Relaxed structures: TaPtGe

Hydrostatic pressure was applied to TaPtGe. The atoms and the lattice relaxed at each pressure.

TaPtGe (P4/nmm), unstable to distortion according to a learned potential, relaxed in r2SCAN (VASP):
{"group": "P4/nmm", "origin": 2, "cell": {"a": 3.923, "c": 6.637}, "sites": [["Ge", "2c", 0.25, 0.25, 0.6825], ["Pt", "2c", 0.25, 0.25, 0.3002], ["Ta", "2a", 0.25, 0.75, 0]]}

TaPtGe (P4/nmm), unstable to distortion according to a learned potential, relaxed in LAK (VASP):
{"group": "P4/nmm", "origin": 2, "cell": {"a": 3.993, "c": 6.671}, "sites": [["Ge", "2c", 0.25, 0.25, 0.6856], ["Pt", "2c", 0.25, 0.25, 0.2979], ["Ta", "2a", 0.25, 0.75, 0]]}

TaPtGe (P4/nmm), at 2 GPa, relaxed in r2SCAN (VASP):
{"group": "P4/nmm", "origin": 2, "cell": {"a": 3.9, "c": 6.633}, "sites": [["Ge", "2c", 0.25, 0.25, 0.6828], ["Pt", "2c", 0.25, 0.25, 0.3019], ["Ta", "2a", 0.25, 0.75, 0]]}

TaPtGe (P4/nmm), at 2 GPa, relaxed in PBE (Quantum ESPRESSO):
{"group": "P4/nmm", "origin": 2, "cell": {"a": 3.929, "c": 6.659}, "sites": [["Ge", "2c", 0.25, 0.25, 0.6815], ["Pt", "2c", 0.25, 0.25, 0.2995], ["Ta", "2a", 0.25, 0.75, 0]]}

TaPtGe (P4/nmm), at 4 GPa, relaxed in r2SCAN (VASP):
{"group": "P4/nmm", "origin": 2, "cell": {"a": 3.876, "c": 6.633}, "sites": [["Ge", "2c", 0.25, 0.25, 0.6831], ["Pt", "2c", 0.25, 0.25, 0.3036], ["Ta", "2a", 0.25, 0.75, 0]]}

TaPtGe (P4/nmm), at 4 GPa, relaxed in PBE (Quantum ESPRESSO):
{"group": "P4/nmm", "origin": 2, "cell": {"a": 3.906, "c": 6.655}, "sites": [["Ge", "2c", 0.25, 0.25, 0.6817], ["Pt", "2c", 0.25, 0.25, 0.3012], ["Ta", "2a", 0.25, 0.75, 0]]}

TaPtGe (P4/nmm), at 6 GPa, relaxed in r2SCAN (VASP):
{"group": "P4/nmm", "origin": 2, "cell": {"a": 3.856, "c": 6.63}, "sites": [["Ge", "2c", 0.25, 0.25, 0.6833], ["Pt", "2c", 0.25, 0.25, 0.3052], ["Ta", "2a", 0.25, 0.75, 0]]}

TaPtGe (P4/nmm), at 6 GPa, relaxed in PBE (Quantum ESPRESSO):
{"group": "P4/nmm", "origin": 2, "cell": {"a": 3.883, "c": 6.653}, "sites": [["Ge", "2c", 0.25, 0.25, 0.682], ["Pt", "2c", 0.25, 0.25, 0.3029], ["Ta", "2a", 0.25, 0.75, 0]]}

TaPtGe (P4/nmm), at 6 GPa, relaxed in LAK (VASP):
{"group": "P4/nmm", "origin": 2, "cell": {"a": 3.929, "c": 6.635}, "sites": [["Ge", "2c", 0.25, 0.25, 0.6855], ["Pt", "2c", 0.25, 0.25, 0.302], ["Ta", "2a", 0.25, 0.75, 0]]}
